Crystal record: Au4CuAl5 (P-6m2)

Au4CuAl5 was built from Ag4CuAl5 (P-6m2; itself made from AgAl by substitution) by replacing Ag by Au.

We optimised the atoms and lattice with plane-wave PBEsol in Quantum ESPRESSO, keeping the symmetry. For comparison we relaxed it with the machine-learned potential MACE-MPA-0.

Computing times, on virtual CPUs of a shared server
Method | k-points | One run
PBEsol (Quantum ESPRESSO) | 13×13×2 | 84 s on 8 CPUs
r2SCAN+rVV10 (VASP) | 13×13×2 | not given
MACE-MPA-0 | n/a | under 1 s on 1 CPU
One run is the wall time to compute the 10-atom cell from scratch, at fixed geometry with those k-points, plus any analysis of its bands, orbitals and charges, which differs between methods.

The density of states is a broadened average over interpolated bands, and can be 20% or more from the value at the Fermi level itself.

Hexagonal, P-6m2 (No. 187), with a = 3.025 Å, c = 20.122 Å
Al 2g (0, 0, 0.2965), 2g (0, 0, 0.0918), 1b (0, 0, 1/2)
Cu 1e (2/3, 1/3, 0)
Au 2i (2/3, 1/3, 0.3982), 2i (2/3, 1/3, 0.1947)

Formation energy (eV/atom): PBEsol gives −0.207, MACE-MPA-0 gives −0.226
Volume per atom (Å³): PBEsol gives 15.95, MACE-MPA-0 gives 16.94
Bulk modulus (GPa): MACE-MPA-0 gives 91
Density of states at E_F (states/eV per atom): PBEsol gives 0.40

It has no band gap in PBEsol. The force field EAM has no result, as it relaxes the crystal to another structure.

At 0 K, MACE-MPA-0 finds it unstable, with imaginary vibration in a supercell of 40 atoms (down to 74i cm⁻¹).